Monoclinic BaSrAg4S4 from first principles

This crystal was built from SrAg2Te2 (P-3m1) by replacing Te by S, then replacing 50% of the Sr by Ba in an ordered pattern.

The geometry is from HSE06 (our DFT code, 420 eV cutoff) under symmetry constraints. Single-point runs followed with rSCAN (Quantum ESPRESSO). Values from r2SCAN (our DFT code) and the machine-learned potential PET-OMAD-S follow a separate relaxation.

Computing times, on virtual CPUs of a shared AMD EPYC server
Method | k-points | One run
HSE06 (our DFT code) | 6×6×6 | 74 s on 8 CPUs
r2SCAN (our DFT code) | 6×6×6 | 2.1 min on 1 CPU
rSCAN (Quantum ESPRESSO) | 6×6×6 | not given
rMGGAC (VASP) | 6×6×6 | not given
HSE12 (our DFT code) | 4×4×4 | 79 s on 2 CPUs
PET-OMAD-S | n/a | under 1 s on 1 CPU
One run is the wall time to compute the 10-atom cell from scratch, at fixed geometry with those k-points, plus any analysis of its bands, orbitals and charges, which differs between methods. Semilocal runs correct the energies, forces and stresses of HSE12 (our DFT code) for a coarse k-mesh, and a single run's time leaves them out.

The formation energy's elemental references include the S8 molecule.

Monoclinic, C2/m (No. 12), with a = 16.112 Å, b = 4.352 Å, c = 7.542 Å, β = 117.9°
Ba 2a (0, 0, 0)
Sr 2d (0, 1/2, 1/2)
Ag 4i (0.8129, 0, 0.146), 4i (0.3113, 0, 0.646)
S 4i (0.3757, 0, 0.049), 4i (0.1230, 0, 0.462)

Sr has 6 S at 3.04 to 3.05 Å.

At 0 K, HSE06 finds no imaginary vibration at the zone centre. Its HSE06 energy of mixing from SrAg2S2 and BaAg2S2 in the P-3m1 structure is +6 meV/atom.

Band gap (eV): HSE06 gives 1.84, r2SCAN gives 1.25, rSCAN gives 1.15
Formation energy (eV/atom): HSE06 gives −1.026, r2SCAN gives −1.066, PET-OMAD-S gives −0.899
Volume per atom (Å³): HSE06 gives 23.37, r2SCAN gives 23.25, PET-OMAD-S gives 22.14
Bulk modulus (GPa): PET-OMAD-S gives 59
Harmonic-mean electron mass (m_e): r2SCAN gives 0.201
Harmonic-mean hole mass (m_e): r2SCAN gives 0.48
Shear modulus (GPa): PET-OMAD-S gives 20

In HSE06 the gap is direct in this ordered cell. All-electron PBEsol in the program FLEUR disagrees on the band gap, giving 0.68 eV.